Relaxed structures: CdZnSi2O6

In CdZnSi2O6, every Cd atom was replaced by Mg, Cu or Ge. Each began in the structure of CdZnSi2O6, and the atoms and the lattice relaxed within its symmetry.

MgZnSi2O6 (R3), held on the lattice of CdZnSi2O6, relaxed in PBEsol (VASP):
{"group": "R3", "cell": {"a": 4.84, "c": 14.503}, "sites": [["Mg", "3a", 0, 0, 0.636], ["O", "9b", 0.0096, 0.3893, 0.4262], ["O", "9b", 0.0406, 0.7, 0.8986], ["Si", "3a", 0, 0, 0.1626], ["Si", "3a", 0, 0, 0.8386], ["Zn", "3a", 0, 0, 0.3883]]}
